Computed properties of Ta3Nb9Cr4 (Pm-3m)

This crystal was derived from Nb3Cr (Fm-3m) by replacing 25% of the Nb by Ta in an ordered pattern.

Structure relaxed by r2SCAN in the program VASP. Relaxed separately: PBEsol (Quantum ESPRESSO) and the machine-learned potential PET-OMat-S.

Computing times, on virtual CPUs of a shared Intel Xeon server
Method | k-points | One run
r2SCAN (VASP) | 5×5×5 | not given
PBEsol (Quantum ESPRESSO) | 5×5×5 | 3.6 min on 8 CPUs
r2SCAN-L (VASP) | 5×5×5 | not given
PET-OMat-S | n/a | under 1 s on 1 CPU
One run is the wall time to compute the 16-atom cell from scratch, at fixed geometry with those k-points, plus any analysis of its bands, orbitals and charges, which differs between methods.

The properties listed below are for a state with no moment on Cr. The density of states is a broadened average over interpolated bands, and can be 20% or more from the value at the Fermi level itself. The k-mesh alone can make changes of about 3% in the density of states, so its trend here is hardly resolved.

Property | r2SCAN | PBEsol | PET-OMat-S
Formation energy (eV/atom) | 0.188 | 0.101 | 0.126
Volume per atom (Å³) | 16.31 | 15.92 | 16.66
Density of states within 0.4 eV of E_F (states/eV per atom) | 1.18 | 1.19 | n/a

It has no band gap in r2SCAN, and the states at the Fermi level are mainly Cr d and Nb d.

At 0 K, PET-OMat-S finds almost no stiffness against one strain. In r2SCAN it is unstable against its elements.

data_Ta3Nb9Cr4
_symmetry_space_group_name_H-M 'Pm-3m'
_symmetry_Int_Tables_number 221
_cell_length_a 6.391
_cell_length_b 6.391
_cell_length_c 6.391
_cell_angle_alpha 90
_cell_angle_beta 90
_cell_angle_gamma 90
loop_
_atom_site_label
_atom_site_fract_x
_atom_site_fract_y
_atom_site_fract_z
Cr1 0 0.5 0.5
Cr2 0 0 0
Ta1 0 0 0.5
Nb1 0.5 0.5 0.5
Nb2 0.2506 0.2506 0.2506